Relaxed structures: Hf2TiVO8

Hydrostatic pressure was applied to Hf2TiVO8. The atoms and the lattice relaxed at each pressure.

Hf2TiVO8 (Pmm2), at 1.5 GPa, spin-polarized, relaxed in r2SCAN (VASP):
{"group": "Pmm2", "cell": {"a": 3.827, "b": 3.896, "c": 9.971}, "sites": [["Hf", "1c", 0.5, 0, 0.2415], ["Hf", "1d", 0.5, 0.5, 0.5101], ["O", "1a", 0, 0, 0.1853], ["O", "1a", 0, 0, 0.7913], ["O", "1b", 0, 0.5, 0.5652], ["O", "1b", 0, 0.5, 0.9521], ["O", "1c", 0.5, 0, 0.0252], ["O", "1c", 0.5, 0, 0.455], ["O", "1d", 0.5, 0.5, 0.2968], ["O", "1d", 0.5, 0.5, 0.7293], ["Ti", "1a", 0, 0, 0.9846], ["V", "1b", 0, 0.5, 0.7635]]}

Hf2TiVO8 (Pmm2), at 1.5 GPa, spin-polarized, relaxed in PBEsol (VASP):
{"group": "Pmm2", "cell": {"a": 3.837, "b": 3.871, "c": 9.893}, "sites": [["Hf", "1c", 0.5, 0, 0.24], ["Hf", "1d", 0.5, 0.5, 0.5125], ["O", "1a", 0, 0, 0.1846], ["O", "1a", 0, 0, 0.7875], ["O", "1b", 0, 0.5, 0.5668], ["O", "1b", 0, 0.5, 0.9537], ["O", "1c", 0.5, 0, 0.0234], ["O", "1c", 0.5, 0, 0.4557], ["O", "1d", 0.5, 0.5, 0.2971], ["O", "1d", 0.5, 0.5, 0.7313], ["Ti", "1a", 0, 0, 0.984], ["V", "1b", 0, 0.5, 0.7634]]}

Hf2TiVO8 (Pmm2), at 3 GPa, spin-polarized, relaxed in r2SCAN (VASP):
{"group": "Pmm2", "cell": {"a": 3.823, "b": 3.889, "c": 9.922}, "sites": [["Hf", "1c", 0.5, 0, 0.2413], ["Hf", "1d", 0.5, 0.5, 0.5105], ["O", "1a", 0, 0, 0.1855], ["O", "1a", 0, 0, 0.7902], ["O", "1b", 0, 0.5, 0.5651], ["O", "1b", 0, 0.5, 0.953], ["O", "1c", 0.5, 0, 0.0244], ["O", "1c", 0.5, 0, 0.4554], ["O", "1d", 0.5, 0.5, 0.2965], ["O", "1d", 0.5, 0.5, 0.7302], ["Ti", "1a", 0, 0, 0.9844], ["V", "1b", 0, 0.5, 0.7636]]}

Hf2TiVO8 (Pmm2), at 3 GPa, spin-polarized, relaxed in PBEsol (VASP):
{"group": "Pmm2", "cell": {"a": 3.832, "b": 3.865, "c": 9.841}, "sites": [["Hf", "1c", 0.5, 0, 0.2397], ["Hf", "1d", 0.5, 0.5, 0.5127], ["O", "1a", 0, 0, 0.1848], ["O", "1a", 0, 0, 0.7864], ["O", "1b", 0, 0.5, 0.5666], ["O", "1b", 0, 0.5, 0.9546], ["O", "1c", 0.5, 0, 0.0225], ["O", "1c", 0.5, 0, 0.4561], ["O", "1d", 0.5, 0.5, 0.2968], ["O", "1d", 0.5, 0.5, 0.7324], ["Ti", "1a", 0, 0, 0.9837], ["V", "1b", 0, 0.5, 0.7637]]}

Hf2TiVO8 (Pmm2), at 4.5 GPa, spin-polarized, relaxed in r2SCAN (VASP):
{"group": "Pmm2", "cell": {"a": 3.818, "b": 3.882, "c": 9.874}, "sites": [["Hf", "1c", 0.5, 0, 0.2411], ["Hf", "1d", 0.5, 0.5, 0.5108], ["O", "1a", 0, 0, 0.1856], ["O", "1a", 0, 0, 0.7891], ["O", "1b", 0, 0.5, 0.565], ["O", "1b", 0, 0.5, 0.9539], ["O", "1c", 0.5, 0, 0.0236], ["O", "1c", 0.5, 0, 0.4559], ["O", "1d", 0.5, 0.5, 0.2961], ["O", "1d", 0.5, 0.5, 0.731], ["Ti", "1a", 0, 0, 0.9842], ["V", "1b", 0, 0.5, 0.7637]]}

Hf2TiVO8 (Pmm2), at 4.5 GPa, spin-polarized, relaxed in PBEsol (VASP):
{"group": "Pmm2", "cell": {"a": 3.827, "b": 3.86, "c": 9.789}, "sites": [["Hf", "1c", 0.5, 0, 0.2395], ["Hf", "1d", 0.5, 0.5, 0.5129], ["O", "1a", 0, 0, 0.185], ["O", "1a", 0, 0, 0.7853], ["O", "1b", 0, 0.5, 0.5664], ["O", "1b", 0, 0.5, 0.9556], ["O", "1c", 0.5, 0, 0.0215], ["O", "1c", 0.5, 0, 0.4566], ["O", "1d", 0.5, 0.5, 0.2964], ["O", "1d", 0.5, 0.5, 0.7335], ["Ti", "1a", 0, 0, 0.9833], ["V", "1b", 0, 0.5, 0.764]]}
